Computed properties of NiCuAl5 (R3m)

The starting structure is that of Al (Fm-3m), with 1/7 of the Al replaced by Ni and 1/7 of the Al replaced by Cu in one ordered arrangement.

Method
PBEsol: plane-wave DFT (our DFT code), gave the structure
PET-OMat-S: machine-learned potential, relaxed for itself

Computing times, on virtual CPUs of a shared Intel Xeon (Granite Rapids) server
Method | k-points | One run
PBEsol (our DFT code) | 14×14×14 | 2.3 min on 2 CPUs
r2SCAN (VASP) | 14×14×14 | not given
PET-OMat-S | n/a | under 1 s on 1 CPU
One run is the wall time to compute the 7-atom cell from scratch, at fixed geometry with those k-points, plus any analysis of its bands, orbitals and charges, which differs between methods.

The density of states is a broadened average over interpolated bands, and can be 20% or more from the value at the Fermi level itself. The properties listed below are for a state with no moment on Ni.

Structure
The crystal is trigonal (R3m). Its primitive cell in JSON:
{"lattice_angstrom": [[1.387, 2.4024, 0.0], [1.387, -2.4024, 0.0], [0.0, 1.6016, -14.9223]], "species": ["Al", "Al", "Al", "Al", "Al", "Ni", "Cu"], "fractional": [[0.2929, 0.7071, 0.1214], [0.5732, 0.4268, 0.2804], [0.8531, 0.1469, 0.4406], [0.1337, 0.8663, 0.5989], [0.717, 0.283, 0.8491], [0.4255, 0.5745, 0.7234], [0.0046, 0.9954, 0.9862]]}

Properties
Formation energy (eV/atom): PBEsol gives −0.157, PET-OMat-S gives −0.153
Volume per atom (Å³): PBEsol gives 14.21, PET-OMat-S gives 14.46
Bulk modulus (GPa): PET-OMat-S gives 99
Density of states at E_F (states/eV per atom): PBEsol gives 0.36

It has no band gap in PBEsol.

Stability
At 0 K, PET-OMat-S finds no imaginary vibration in a supercell of 28 atoms.